Relaxed structures: YSc4N5

Biaxial strain was applied to YSc4N5 in the (100) plane. Positive strain is tensile. Indices refer to the conventional cell of the ordered crystal (Immm). On the cubic axes of the simpler crystal in which Sc and Y aren't told apart, (100) is of the type {110}. The atoms and the rest of the lattice relaxed, so that the only stress is the imposed one.

YSc4N5 (Immm), relaxed in LAK (VASP):
{"group": "Immm", "cell": {"a": 3.265, "b": 4.637, "c": 16.365}, "sites": [["N", "2d", 0, 0.5, 0], ["N", "4j", 0, 0.5, 0.1995], ["N", "4j", 0, 0.5, 0.393], ["Sc", "4i", 0, 0, 0.2018], ["Sc", "4i", 0, 0, 0.3965], ["Y", "2a", 0, 0, 0]]}

YSc4N5 (Immm), -1% biaxial strain in the (100) plane, relaxed in PBE (VASP):
{"group": "Immm", "cell": {"a": 3.263, "b": 4.57, "c": 16.113}, "sites": [["N", "2d", 0, 0.5, 0], ["N", "4j", 0, 0.5, 0.1995], ["N", "4j", 0, 0.5, 0.3934], ["Sc", "4i", 0, 0, 0.2018], ["Sc", "4i", 0, 0, 0.3968], ["Y", "2a", 0, 0, 0]]}

YSc4N5 (Immm), -2% biaxial strain in the (100) plane, relaxed in PBE (VASP):
{"group": "Immm", "cell": {"a": 3.28, "b": 4.524, "c": 15.951}, "sites": [["N", "2d", 0, 0.5, 0], ["N", "4j", 0, 0.5, 0.1995], ["N", "4j", 0, 0.5, 0.3935], ["Sc", "4i", 0, 0, 0.2018], ["Sc", "4i", 0, 0, 0.3969], ["Y", "2a", 0, 0, 0]]}

YSc4N5 (Immm), -3% biaxial strain in the (100) plane, relaxed in PBE (VASP):
{"group": "Immm", "cell": {"a": 3.298, "b": 4.477, "c": 15.788}, "sites": [["N", "2d", 0, 0.5, 0], ["N", "4j", 0, 0.5, 0.1995], ["N", "4j", 0, 0.5, 0.3935], ["Sc", "4i", 0, 0, 0.2018], ["Sc", "4i", 0, 0, 0.397], ["Y", "2a", 0, 0, 0]]}

YSc4N5 (Immm), -3% biaxial strain in the (100) plane, relaxed in LAK (VASP):
{"group": "Immm", "cell": {"a": 3.314, "b": 4.498, "c": 15.869}, "sites": [["N", "2d", 0, 0.5, 0], ["N", "4j", 0, 0.5, 0.1994], ["N", "4j", 0, 0.5, 0.3933], ["Sc", "4i", 0, 0, 0.2018], ["Sc", "4i", 0, 0, 0.3969], ["Y", "2a", 0, 0, 0]]}

YSc4N5 (Immm), -3% biaxial strain in the (100) plane, other dimensions held, relaxed in PBE (VASP):
{"group": "Immm", "cell": {"a": 3.248, "b": 4.477, "c": 15.788}, "sites": [["N", "2d", 0, 0.5, 0], ["N", "4j", 0, 0.5, 0.1995], ["N", "4j", 0, 0.5, 0.3934], ["Sc", "4i", 0, 0, 0.2019], ["Sc", "4i", 0, 0, 0.397], ["Y", "2a", 0, 0, 0]]}
